Relaxed structures: TaSiC2

The amount of In in TaSiC2 was varied, by putting it in place of one Ta atom (site 2 of 4) in cells of 48 and 16 atoms. In each cell the atoms and the lattice relaxed.

TaSiC2 (P3m1), relaxed in r2SCAN (VASP):
{"group": "P3m1", "cell": {"a": 3.214, "c": 21.902}, "sites": [["C", "1a", 0, 0, 0.1425], ["C", "1a", 0, 0, 0.6209], ["C", "1b", "1/3", "2/3", 0.3693], ["C", "1b", "1/3", "2/3", 0.8703], ["C", "1c", "2/3", "1/3", 0.0079], ["C", "1c", "2/3", "1/3", 0.2552], ["C", "1c", "2/3", "1/3", 0.5077], ["C", "1c", "2/3", "1/3", 0.7341], ["Si", "1a", 0, 0, 0.228], ["Si", "1a", 0, 0, 0.7096], ["Si", "1c", "2/3", "1/3", 0.3428], ["Si", "1c", "2/3", "1/3", 0.5952], ["Ta", "1b", "1/3", "2/3", 0.4674], ["Ta", "1b", "1/3", "2/3", 0.9663], ["Ta", "1c", "2/3", "1/3", 0.1011], ["Ta", "1c", "2/3", "1/3", 0.8338]]}

In substituting for Ta (site 2 of 4) in TaSiC2 (P3m1), 8.33% In, relaxed in r2SCAN (VASP):
{"group": "P31m", "cell": {"a": 5.576, "c": 21.98}, "sites": [["C", "1a", 0, 0, 0.0047], ["C", "1a", 0, 0, 0.2667], ["C", "1a", 0, 0, 0.4919], ["C", "1a", 0, 0, 0.7443], ["C", "2b", "1/3", "2/3", 0.2661], ["C", "2b", "1/3", "2/3", 0.492], ["C", "2b", "1/3", "2/3", 0.7429], ["C", "2b", "1/3", "2/3", 0.9907], ["C", "3c", 0, 0.3334, 0.3791], ["C", "3c", 0, 0.3493, 0.8553], ["C", "3c", 0, 0.6674, 0.6297], ["C", "3c", 0, 0.6691, 0.1312], ["In", "1a", 0, 0, 0.9037], ["Si", "1a", 0, 0, 0.4049], ["Si", "1a", 0, 0, 0.6566], ["Si", "2b", "1/3", "2/3", 0.405], ["Si", "2b", "1/3", "2/3", 0.656], ["Si", "3c", 0, 0.3342, 0.7703], ["Si", "3c", 0, 0.3345, 0.291], ["Ta", "1a", 0, 0, 0.1687], ["Ta", "2b", "1/3", "2/3", 0.1663], ["Ta", "2b", "1/3", "2/3", 0.8964], ["Ta", "3c", 0, 0.6565, 0.0355], ["Ta", "3c", 0, 0.6669, 0.532]]}

In substituting for Ta (site 2 of 4) in TaSiC2 (P3m1), 8.33% In, relaxed in PBEsol (VASP):
{"group": "P31m", "cell": {"a": 5.556, "c": 21.936}, "sites": [["C", "1a", 0, 0, 0.0046], ["C", "1a", 0, 0, 0.2662], ["C", "1a", 0, 0, 0.4918], ["C", "1a", 0, 0, 0.7442], ["C", "2b", "1/3", "2/3", 0.2658], ["C", "2b", "1/3", "2/3", 0.4919], ["C", "2b", "1/3", "2/3", 0.7427], ["C", "2b", "1/3", "2/3", 0.9914], ["C", "3c", 0, 0.3334, 0.3789], ["C", "3c", 0, 0.3491, 0.8555], ["C", "3c", 0, 0.6675, 0.6294], ["C", "3c", 0, 0.6686, 0.1313], ["In", "1a", 0, 0, 0.9042], ["Si", "1a", 0, 0, 0.4045], ["Si", "1a", 0, 0, 0.6562], ["Si", "2b", "1/3", "2/3", 0.4046], ["Si", "2b", "1/3", "2/3", 0.6555], ["Si", "3c", 0, 0.3342, 0.7701], ["Si", "3c", 0, 0.3344, 0.2906], ["Ta", "1a", 0, 0, 0.1684], ["Ta", "2b", "1/3", "2/3", 0.1666], ["Ta", "2b", "1/3", "2/3", 0.8971], ["Ta", "3c", 0, 0.6565, 0.036], ["Ta", "3c", 0, 0.6669, 0.5321]]}

In substituting for Ta (site 2 of 4) in TaSiC2 (P3m1), 25% In, relaxed in r2SCAN (VASP):
16
Lattice="3.2367 0 0 -1.6184 2.8031 0 0 0 22.0593" pbc="T T T"
C 0 1.869 0.002
In 0 1.869 2.262
C 1.618 0.934 3.263
Si 1.618 0.934 5.096
C 0 1.869 5.725
Si 0 1.869 7.611
C 0 0 8.219
Ta 0 0 10.34
C 0 1.869 11.21
Si 0 1.869 13.122
C 1.618 0.934 13.688
Si 1.618 0.934 15.625
C 0 1.869 16.162
Ta 0 1.869 18.34
C 0 0 19.121
Ta 0 0 21.219

In substituting for Ta (site 2 of 4) in TaSiC2 (P3m1), 25% In, relaxed in PBEsol (VASP):
16
Lattice="3.2243 0 0 -1.6122 2.7923 0 0 0 22.0129" pbc="T T T"
C 0 1.862 0.001
In 0 1.862 2.235
C 1.612 0.931 3.247
Si 1.612 0.931 5.089
C 0 1.862 5.71
Si 0 1.862 7.604
C 0 0 8.203
Ta 0 0 10.317
C 0 1.862 11.19
Si 0 1.862 13.105
C 1.612 0.931 13.665
Si 1.612 0.931 15.602
C 0 1.862 16.137
Ta 0 1.862 18.302
C 0 0 19.075
Ta 0 0 21.163
